Crystal record: Ba3In2AsP3 (Cm)

This crystal was modelled from Ba3In2As4 (C2/m) by replacing 75% of the As by P in an ordered pattern.

Method
We optimised the atoms and lattice with plane-wave r2SCAN in VASP, keeping the symmetry. For comparison we relaxed it with PBEsol (VASP) and the machine-learned potential SevenNet-0.

Computing times, on virtual CPUs of a shared AMD EPYC server
Method | k-points | One run
r2SCAN (VASP) | 7×7×7 | not given
r2SCAN (GPAW) | 7×7×7 | 13 min on 8 CPUs
PBEsol (VASP) | 7×7×7 | not given
SevenNet-0 | n/a | under 1 s on 1 CPU
One run is the wall time to compute the 9-atom cell from scratch, at fixed geometry with those k-points, plus any analysis of its bands, orbitals and charges, which differs between methods.

The formation energy's elemental references include orthorhombic P.

Structure
The crystal is monoclinic, Cm (No. 8), with a = 14.844 Å, b = 4.402 Å, c = 10.178 Å, β = 124.4°. Its sites are P 2a (0.8951, 0, 0.5961), 2a (0.1056, 0, 0.4000), 2a (0.6860, 0, 0.0982); As 2a (0.3151, 0, 0.9068); In 2a (0.6864, 0, 0.3444), 2a (0.3123, 0, 0.6505); Ba 2a (0.0027, 0, 0.9998), 2a (0.6251, 0, 0.7443), 2a (0.3716, 0, 0.2599).

Properties
Band gap (eV): r2SCAN gives 0.32, PBEsol gives 0.00
Formation energy (eV/atom): r2SCAN gives −0.978, PBEsol gives −0.793, SevenNet-0 gives −0.807
Volume per atom (Å³): r2SCAN gives 30.47, PBEsol gives 28.83, SevenNet-0 gives 30.98
Bulk modulus (GPa): SevenNet-0 gives 25
Harmonic-mean electron mass (m_e): r2SCAN gives 0.345
Harmonic-mean hole mass (m_e): r2SCAN gives 0.42

In r2SCAN the gap is indirect; the valence edge is mainly As p and P p. The hybrid HSE06 in the program VASP has no result, as it relaxes the crystal to another structure.

Stability
At 0 K, SevenNet-0 finds no imaginary vibration in a supercell of 18 atoms. Its r2SCAN energy of mixing from Ba3In2As4 and Ba3In2P4 in the C2/m structure is +12 meV/atom.